Computed properties of Ta2W9Mo (P-3m1)

The starting structure is that of TaW3 (Fm-3m), with 1/3 of the Ta replaced by Mo in one ordered arrangement.

Method
We optimised the atoms and lattice with plane-wave r2SCAN in our DFT code, keeping the symmetry. We then ran the hybrid HSE06 (our DFT code) on the result. For comparison we relaxed it with PBEsol (our DFT code) and the machine-learned potential PET-MAD-S 1.6.

Computing times, on virtual CPUs of a shared AMD EPYC server
Method | k-points | One run
r2SCAN (our DFT code) | 9×9×3 | 79 s on 1 CPU
r2SCAN (VASP) | 9×9×3 | not given
PBEsol (our DFT code) | 9×9×3 | 58 s on 1 CPU
r2SCAN+D3(BJ)-ATM (our DFT code) | 9×9×3 | 38 s on 1 CPU
HSE06 (our DFT code) | 9×9×3 | 53 s on 8 CPUs
PET-MAD-S 1.6 | n/a | under 1 s on 1 CPU
PBEsol+DMFT (w2dynamics) | 8×8×4 | not given
One run is the wall time to compute the 12-atom cell from scratch, at fixed geometry with those k-points, plus any analysis of its bands, orbitals and charges, which differs between methods. DMFT's k-points and times are for primitive cells, which can have fewer atoms, and one run covers its bands and all the iterations of its loop.

HSE06 tends to make a metal's bands too wide and its moments too large, so a GGA is often nearer to measurement. The density of states is a broadened average over interpolated bands, and can be 20% or more from the value at the Fermi level itself.

Structure
{"space_group": "P-3m1 (No. 164)", "abc_angstrom": [4.498, 4.498, 11.06], "angles": [90, 90, 120], "sites": [["Mo", "1b", 0, 0, 0.5], ["Ta", "2d", 0.3333, 0.6667, 0.1681], ["W", "2d", 0.6667, 0.3333, 0.0841], ["W", "1a", 0, 0, 0], ["W", "2c", 0, 0, 0.2537], ["W", "2d", 0.3333, 0.6667, 0.4192], ["W", "2d", 0.6667, 0.3333, 0.3341]]}

Stability
At 0 K, PBEsol finds no imaginary vibration at the zone centre.

Properties
Property | r2SCAN | HSE06 | PBEsol | PET-MAD-S 1.6
Formation energy (eV/atom) | −0.066 | n/a | −0.069 | −0.047
Volume per atom (Å³) | 16.15 | n/a | 15.90 | 16.21
Bulk modulus (GPa) | n/a | n/a | 303 | 215
Density of states within 0.4 eV of E_F (states/eV per atom) | 0.37 | 0.31 | 0.40 | n/a
Shear modulus (GPa) | n/a | n/a | 142 | 110
Debye temperature from elasticity (K) | n/a | n/a | 368 | 324
Highest phonon at Γ (cm⁻¹) | n/a | n/a | 236 | 211

It has no band gap in r2SCAN, and the states at the Fermi level are mainly W d. It has none in HSE06 either. Dynamical mean-field theory (PBEsol+DMFT in w2dynamics; U = 3.2 eV and J = 0.53 eV on Mo d) describes the paramagnet at 600 K. Such results depend on U and J. The paramagnet is a Fermi liquid. It has a mass enhancement of 1.0 and no large unscreened d moment.